Relaxed structures: Cs2TeI6

In Cs2TeI6, every Cs atom was replaced by K, Rb or Tl. Each began in the structure of Cs2TeI6, and the atoms and the lattice relaxed within its symmetry.

K2TeI6 (Fm-3m), unstable to distortion according to a learned potential, relaxed in PBEsol (GPAW):
{"group": "Fm-3m", "cell": {"a": 11.458}, "sites": [["I", "24e", 0, 0, 0.2548], ["K", "8c", 0.25, 0.25, 0.25], ["Te", "4a", 0, 0, 0]]}

Tl2TeI6 (Fm-3m), unstable to distortion according to a learned potential, relaxed in PBEsol (GPAW):
{"group": "Fm-3m", "cell": {"a": 11.254}, "sites": [["I", "24e", 0, 0, 0.2579], ["Te", "4a", 0, 0, 0], ["Tl", "8c", 0.25, 0.25, 0.25]]}

Tl2TeI6 (Fm-3m), unstable to distortion according to a learned potential, relaxed in LDA (VASP):
{"group": "Fm-3m", "cell": {"a": 11.075}, "sites": [["I", "24e", 0, 0, 0.2603], ["Te", "4a", 0, 0, 0], ["Tl", "8c", 0.25, 0.25, 0.25]]}

Rb2TeI6 (Fm-3m), held on the lattice of Cs2TeI6, relaxed in r2SCAN (VASP):
{"group": "Fm-3m", "cell": {"a": 11.896}, "sites": [["I", "24e", 0, 0, 0.2485], ["Rb", "8c", 0.25, 0.25, 0.25], ["Te", "4a", 0, 0, 0]]}

Rb2TeI6 (Fm-3m), held on the lattice of Cs2TeI6, relaxed in PBEsol (GPAW):
{"group": "Fm-3m", "cell": {"a": 11.611}, "sites": [["I", "24e", 0, 0, 0.2525], ["Rb", "8c", 0.25, 0.25, 0.25], ["Te", "4a", 0, 0, 0]]}
